Relaxed structures: Ga3N2As

In Ga3N2As, every As atom was replaced by P or Sb. Each began in the structure of Ga3N2As, and the atoms and the lattice relaxed within its symmetry.

Ga3N2P (P3m1), relaxed in PBEsol (VASP):
{"group": "P3m1", "cell": {"a": 3.387, "c": 16.858}, "sites": [["Ga", "1a", 0, 0, 0.1844], ["Ga", "1a", 0, 0, 0.4831], ["Ga", "1a", 0, 0, 0.8355], ["Ga", "1c", "2/3", "1/3", 0.0352], ["Ga", "1c", "2/3", "1/3", 0.334], ["Ga", "1c", "2/3", "1/3", 0.6326], ["N", "1a", 0, 0, 0.3003], ["N", "1a", 0, 0, 0.5995], ["N", "1c", "2/3", "1/3", 0.1505], ["N", "1c", "2/3", "1/3", 0.4501], ["P", "1a", 0, 0, 0.972], ["P", "1c", "2/3", "1/3", 0.7727]]}

Ga3N2Sb (P3m1), unstable to distortion according to a learned potential, relaxed in PBEsol (VASP):
{"group": "P3m1", "cell": {"a": 3.166, "c": 21.746}, "sites": [["Ga", "1a", 0, 0, 0.2242], ["Ga", "1a", 0, 0, 0.4632], ["Ga", "1a", 0, 0, 0.8475], ["Ga", "1c", "2/3", "1/3", 0.1027], ["Ga", "1c", "2/3", "1/3", 0.3437], ["Ga", "1c", "2/3", "1/3", 0.5838], ["N", "1a", 0, 0, 0.3141], ["N", "1a", 0, 0, 0.553], ["N", "1c", "2/3", "1/3", 0.1949], ["N", "1c", "2/3", "1/3", 0.4335], ["Sb", "1a", 0, 0, 0.9809], ["Sb", "1c", "2/3", "1/3", 0.7087]]}

Ga3N2Sb (P3m1), held on the lattice of Ga3N2As, relaxed in PBEsol (VASP):
{"group": "P3m1", "cell": {"a": 3.423, "c": 17.286}, "sites": [["Ga", "1a", 0, 0, 0.2102], ["Ga", "1a", 0, 0, 0.46], ["Ga", "1a", 0, 0, 0.8289], ["Ga", "1c", "2/3", "1/3", 0.0821], ["Ga", "1c", "2/3", "1/3", 0.3349], ["Ga", "1c", "2/3", "1/3", 0.5844], ["N", "1a", 0, 0, 0.3226], ["N", "1a", 0, 0, 0.5723], ["N", "1c", "2/3", "1/3", 0.1993], ["N", "1c", "2/3", "1/3", 0.448], ["Sb", "1a", 0, 0, 0.9731], ["Sb", "1c", "2/3", "1/3", 0.7342]]}
